Relaxed structures: IrCo

Films of IrCo with (11-20) faces were cut to different thicknesses. Each has the bulk's composition, and bare surfaces. The in-plane lattice was held at the bulk's, and all atoms relaxed.

IrCo (P-6m2), spin-polarized, relaxed in r2SCAN:
{"group": "P-6m2", "cell": {"a": 2.666, "c": 4.187}, "sites": [["Co", "1a", 0, 0, 0], ["Ir", "1d", "1/3", "2/3", 0.5]]}

IrCo (P-6m2), spin-polarized, relaxed in PBEsol:
{"group": "P-6m2", "cell": {"a": 2.644, "c": 4.115}, "sites": [["Co", "1a", 0, 0, 0], ["Ir", "1d", "1/3", "2/3", 0.5]]}

IrCo (P-6m2), spin-polarized, relaxed in r2SCAN+rVV10:
{"group": "P-6m2", "cell": {"a": 2.658, "c": 4.173}, "sites": [["Co", "1a", 0, 0, 0], ["Ir", "1d", "1/3", "2/3", 0.5]]}

The (11-20) surface of IrCo (P-6m2), 4.0 Å film, spin-polarized, relaxed in r2SCAN:
6
Lattice="4.187 0 0 0 4.6177 0 0 0 15.6475" pbc="T T F"
Ir 2.094 0.878 6.573
Co 0 2.179 6.657
Ir 2.094 3.211 7.824
Co 0 4.529 7.824
Co 0 2.179 8.99
Ir 2.094 0.878 9.074

The (11-20) surface of IrCo (P-6m2), 4.0 Å film, spin-polarized, relaxed in PBEsol:
6
Lattice="4.1158 0 0 0 4.5811 0 0 0 15.6475" pbc="T T F"
Ir 2.058 0.868 6.584
Co 0 2.17 6.675
Ir 2.058 3.175 7.824
Co 0 4.494 7.824
Co 0 2.17 8.973
Ir 2.058 0.868 9.064

The (11-20) surface of IrCo (P-6m2), 5.3 Å film, spin-polarized, relaxed in r2SCAN:
8
Lattice="4.187 0 0 0 4.6177 0 0 0 16.9712" pbc="T T F"
Ir 2.094 0.849 6.645
Co 0 2.174 6.664
Ir 2.094 3.16 7.659
Co 0 4.592 7.822
Co 0 2.283 9.149
Ir 2.094 0.851 9.312
Ir 2.094 3.158 10.326
Co 0 4.483 10.307

The (11-20) surface of IrCo (P-6m2), 5.3 Å film, spin-polarized, relaxed in PBEsol:
8
Lattice="4.1158 0 0 0 4.5811 0 0 0 16.9712" pbc="T T F"
Ir 2.058 0.844 6.635
Co 0 2.155 6.704
Ir 2.058 3.138 7.691
Co 0 4.552 7.833
Co 0 2.261 9.139
Ir 2.058 0.847 9.28
Ir 2.058 3.135 10.336
Co 0 4.446 10.267

The (11-20) surface of IrCo (P-6m2), 5.3 Å film, spin-polarized, relaxed in r2SCAN+rVV10:
8
Lattice="4.1741 0 0 0 4.6034 0 0 0 16.9712" pbc="T T F"
Ir 2.087 0.842 6.637
Co 0 2.174 6.662
Ir 2.087 3.146 7.676
Co 0 4.58 7.828
Co 0 2.278 9.143
Ir 2.087 0.844 9.295
Ir 2.087 3.143 10.335
Co 0 4.476 10.309

The (11-20) surface of IrCo (P-6m2), 6.6 Å film, spin-polarized, relaxed in r2SCAN:
10
Lattice="4.187 0 0 0 4.6177 0 0 0 18.295" pbc="T T F"
Ir 2.094 0.833 6.575
Co 0 2.211 6.683
Ir 2.094 3.148 7.778
Co 0 4.575 7.826
Ir 2.094 0.794 9.147
Co 0 2.3 9.147
Ir 2.094 3.148 10.517
Co 0 4.575 10.469
Co 0 2.211 11.612
Ir 2.094 0.833 11.72

The (11-20) surface of IrCo (P-6m2), 6.6 Å film, spin-polarized, relaxed in PBEsol:
10
Lattice="4.1158 0 0 0 4.5811 0 0 0 18.295" pbc="T T F"
Ir 2.058 0.828 6.591
Co 0 2.192 6.713
Ir 2.058 3.119 7.774
Co 0 4.528 7.848
Ir 2.058 0.793 9.147
Co 0 2.304 9.147
Co 0 4.528 10.447
Ir 2.058 3.119 10.521
Co 0 2.192 11.582
Ir 2.058 0.828 11.704

The (11-20) surface of IrCo (P-6m2), 6.6 Å film, spin-polarized, relaxed in r2SCAN+rVV10:
10
Lattice="4.1741 0 0 0 4.6034 0 0 0 18.295" pbc="T T F"
Ir 2.087 0.827 6.577
Co 0 2.208 6.684
Ir 2.087 3.136 7.782
Co 0 4.564 7.83
Ir 2.087 0.791 9.147
Co 0 2.293 9.147
Ir 2.087 3.136 10.513
Co 0 4.564 10.465
Co 0 2.208 11.611
Ir 2.087 0.827 11.717

The (11-20) surface of IrCo (P-6m2), 7.9 Å film, spin-polarized, relaxed in r2SCAN:
12
Lattice="4.187 0 0 0 4.6177 0 0 0 19.6187" pbc="T T F"
Ir 2.094 0.816 6.547
Co 0 2.212 6.675
Ir 2.094 3.128 7.787
Co 0 4.598 7.82
Ir 2.094 0.778 9.134
Co 0 2.321 9.154
Co 0 0.012 10.465
Ir 2.094 3.087 10.485
Ir 2.094 0.819 11.831
Co 0 2.29 11.799
Co 0 4.52 12.944
Ir 2.094 3.125 13.072

The (11-20) surface of IrCo (P-6m2), 7.9 Å film, spin-polarized, relaxed in PBEsol:
12
Lattice="4.1158 0 0 0 4.5811 0 0 0 19.6187" pbc="T T F"
Ir 2.058 0.827 6.571
Co 0 2.177 6.743
Ir 2.058 3.119 7.815
Co 0 4.529 7.838
Ir 2.058 0.789 9.128
Co 0 2.302 9.192
Co 0 0.011 10.426
Ir 2.058 3.08 10.491
Ir 2.058 0.829 11.803
Co 0 2.238 11.781
Co 0 4.468 12.876
Ir 2.058 3.117 13.048

The (11-20) surface of IrCo (P-6m2), 7.9 Å film, spin-polarized, relaxed in r2SCAN+rVV10:
12
Lattice="4.1741 0 0 0 4.6034 0 0 0 19.6187" pbc="T T F"
Ir 2.087 0.81 6.55
Co 0 2.209 6.68
Ir 2.087 3.117 7.796
Co 0 4.585 7.827
Ir 2.087 0.776 9.134
Co 0 2.313 9.158
Co 0 0.011 10.46
Ir 2.087 3.078 10.485
Ir 2.087 0.816 11.823
Co 0 2.284 11.791
Co 0 4.51 12.939
Ir 2.087 3.112 13.069
